Relaxed structures: InCl

One point defect at a time was put into InCl: Cl vacancy; H interstitial; F interstitial. The perfect cell has 24 atoms. Its lattice was held, and the atoms relaxed.

InCl (Cmcm), relaxed in PBE (our DFT code):
{"group": "Cmcm", "cell": {"a": 4.441, "b": 12.602, "c": 4.481}, "sites": [["Cl", "4c", 0, 0.1563, 0.75], ["In", "4c", 0, 0.3842, 0.75]]}

InCl (Cmcm), relaxed in LDA (CP2K):
{"group": "Cmcm", "cell": {"a": 4.147, "b": 11.685, "c": 4.317}, "sites": [["Cl", "4c", 0, 0.1535, 0.75], ["In", "4c", 0, 0.3937, 0.75]]}

A neutral Cl vacancy in InCl (Cmcm), 24-atom cell, relaxed in PBE (our DFT code):
{"group": "Amm2", "cell": {"a": 8.962, "b": 13.324, "c": 12.602}, "sites": [["Cl", "2a", 0, 0, 0.1675], ["Cl", "4c", 0.2559, 0, 0.4987], ["Cl", "4d", 0, 0.1873, 0.6851], ["Cl", "4e", 0.5, 0.1679, 0.6762], ["Cl", "8f", 0.2479, 0.1683, 0.9806], ["In", "2a", 0, 0, 0.9354], ["In", "2b", 0.5, 0, 0.9893], ["In", "4c", 0.2706, 0, 0.7299], ["In", "4d", 0, 0.1643, 0.4563], ["In", "4e", 0.5, 0.1611, 0.4452], ["In", "8f", 0.254, 0.158, 0.2065]]}

A neutral H interstitial in InCl (Cmcm), 24-atom cell, relaxed in PBE (our DFT code):
25
Lattice="0 0 8.9622 6.6618 6.3008 0 -6.662 6.3007 0" pbc="T T T"
In -4.441 6.288 0.126
Cl -0.15 1.939 1.33
Cl 2.221 8.107 1.261
Cl -2.071 8.24 1.33
In -0.059 4.722 1.354
In 4.501 4.723 1.354
In -4.441 6.463 3.047
Cl -2.319 4.525 3.36
In 0.107 7.776 3.406
In 4.334 7.776 3.406
Cl 0.098 10.826 3.36
Cl 2.221 4.12 3.896
In -4.441 8.118 5.632
Cl -0.506 2.264 5.764
In 0.035 5.1 5.797
In 4.406 5.1 5.797
Cl 2.221 8.018 5.839
Cl -1.715 8.565 5.764
In -4.441 4.483 5.901
H -4.441 7.083 7.33
Cl 2.221 4.013 7.504
Cl -2.388 4.494 8.221
In 0.065 7.72 8.194
In 4.376 7.72 8.194
Cl 0.167 10.795 8.221

A neutral H interstitial in InCl (Cmcm), 24-atom cell, relaxed in r2SCAN+rVV10 (our DFT code):
25
Lattice="0 0 8.8704 6.2778 6.0621 0 -6.2779 6.062 0" pbc="T T T"
In -4.185 6.136 0.167
Cl -0.104 1.929 1.106
Cl -1.989 7.991 1.106
In 0.155 4.639 1.305
In 4.03 4.639 1.305
Cl 2.093 8.073 1.438
In -4.185 6.045 3.005
Cl -2.107 4.24 3.284
Cl 0.014 10.302 3.284
In 0.011 7.363 3.368
In 4.174 7.363 3.368
Cl 2.093 3.909 3.86
In -4.185 7.704 5.501
Cl 2.093 7.683 5.522
Cl -0.542 2.205 5.825
In -0.045 4.98 5.806
In 4.23 4.98 5.806
Cl -1.551 8.267 5.825
In -4.185 4.303 5.886
H -4.185 6.85 7.293
Cl 2.093 3.933 7.487
Cl -2.209 4.293 8.168
In 0.157 7.386 8.162
In 4.028 7.386 8.162
Cl 0.117 10.355 8.168

A neutral F interstitial in InCl (Cmcm), 24-atom cell, relaxed in PBE (our DFT code):
{"group": "Amm2", "cell": {"a": 8.962, "b": 13.324, "c": 12.602}, "sites": [["Cl", "2a", 0, 0, 0.8195], ["Cl", "2b", 0.5, 0, 0.8356], ["Cl", "4c", 0.2984, 0, 0.524], ["Cl", "4d", 0, 0.1973, 0.3047], ["Cl", "4e", 0.5, 0.1726, 0.3304], ["Cl", "8f", 0.2446, 0.1625, 0.0094], ["F", "2a", 0, 0, 0.4157], ["In", "2a", 0, 0, 0.0433], ["In", "2b", 0.5, 0, 0.0642], ["In", "4c", 0.2169, 0, 0.2972], ["In", "4d", 0, 0.152, 0.5343], ["In", "4e", 0.5, 0.1731, 0.5515], ["In", "8f", 0.2599, 0.1622, 0.7796]]}

A neutral F interstitial in InCl (Cmcm), 24-atom cell, relaxed in r2SCAN+rVV10 (our DFT code):
{"group": "Amm2", "cell": {"a": 8.87, "b": 12.556, "c": 12.124}, "sites": [["Cl", "2a", 0, 0, 0.8295], ["Cl", "2b", 0.5, 0, 0.8444], ["Cl", "4c", 0.3005, 0, 0.5125], ["Cl", "4d", 0, 0.2001, 0.3065], ["Cl", "4e", 0.5, 0.1783, 0.3307], ["Cl", "8f", 0.24, 0.1628, 0.0083], ["F", "2a", 0, 0, 0.4133], ["In", "2a", 0, 0, 0.0559], ["In", "2b", 0.5, 0, 0.0801], ["In", "4c", 0.2122, 0, 0.2888], ["In", "4d", 0, 0.1507, 0.5423], ["In", "4e", 0.5, 0.1776, 0.557], ["In", "8f", 0.259, 0.1585, 0.7715]]}

A neutral F interstitial in InCl (Cmcm), 24-atom cell, relaxed in LDA (CP2K):
{"group": "Amm2", "cell": {"a": 8.634, "b": 12.441, "c": 11.685}, "sites": [["Cl", "2a", 0, 0, 0.4953], ["Cl", "2b", 0.5, 0, 0.5114], ["Cl", "4c", 0.2009, 0, 0.8145], ["Cl", "4d", 0, 0.1728, 0.0093], ["Cl", "4e", 0.5, 0.1978, 0.0301], ["Cl", "8f", 0.2584, 0.1629, 0.3204], ["F", "2b", 0.5, 0, 0.9177], ["In", "2a", 0, 0, 0.2511], ["In", "2b", 0.5, 0, 0.2755], ["In", "4c", 0.2809, 0, 0.0459], ["In", "4d", 0, 0.179, 0.7751], ["In", "4e", 0.5, 0.1519, 0.7878], ["In", "8f", 0.2421, 0.1594, 0.5643]]}
